Crystal record: SnGe3Si8 (C2)

SnGe3Si8 was modelled from GeSi2 (I-4m2; itself made from Si by substitution) by replacing 25% of the Ge by Sn in an ordered pattern.

How was it computed?
Structure relaxed by r2SCAN in the program VASP. Also run on that structure: the hybrid HSE06@PBE (GPAW). Relaxed separately: LDA (VASP).

Computing times, on virtual CPUs of a shared server
Method | k-points | One run
r2SCAN (VASP) | 5×5×5 | not given
r2SCAN (GPAW) | 5×5×5 | 19 min on 6 CPUs
LDA (VASP) | 5×5×5 | not given
GLLB-SC (GPAW) | 5×5×5 | 9.5 min on 2 CPUs
HSE06@PBE (GPAW) | 3×3×3 | 7.7 min on 2 CPUs
One run is the wall time to compute the 12-atom cell from scratch, at fixed geometry with those k-points, plus any analysis of its bands, orbitals and charges, which differs between methods.

In r2SCAN, the conduction edge lies off the points of symmetry and was only roughly located, which at times puts the electron mass 10% or more off.

Where are the atoms?
data_SnGe3Si8
_symmetry_space_group_name_H-M 'C2'
_symmetry_Int_Tables_number 5
_cell_length_a 5.584
_cell_length_b 16.755
_cell_length_c 5.585
_cell_angle_alpha 90
_cell_angle_beta 90.04
_cell_angle_gamma 90
loop_
_atom_site_label
_atom_site_fract_x
_atom_site_fract_y
_atom_site_fract_z
Si1 0.2602 0.2459 0.238
Si2 0.2505 0.0811 0.7439
Si3 0.2393 0.923 0.238
Si4 0 0.5028 0
Si5 0 0.0009 0.5
Sn1 0 0.3343 0.5
Ge1 0 0.8341 0
Ge2 0 0.1626 0
Ge3 0 0.6651 0.5

What is known of its stability?
At 0 K, the machine-learned potential PET-OMAD-S finds no imaginary vibration in a supercell of 48 atoms. In r2SCAN it is unstable against its elements.

What does the calculation predict?
Property | Method and value
Band gap (eV) | r2SCAN gives 0.63, HSE06@PBE gives 0.96, LDA gives 0.33
Formation energy (eV/atom) | r2SCAN gives 0.057, LDA gives 0.047
Volume per atom (Å³) | r2SCAN gives 21.78, LDA gives 21.33
Harmonic-mean electron mass (m_e) | r2SCAN gives 0.277, LDA gives 0.271
Harmonic-mean hole mass (m_e) | r2SCAN gives 0.17, LDA gives 0.16

In r2SCAN the gap is nearly direct in this ordered cell; the conduction edge is mainly Si p and Si s.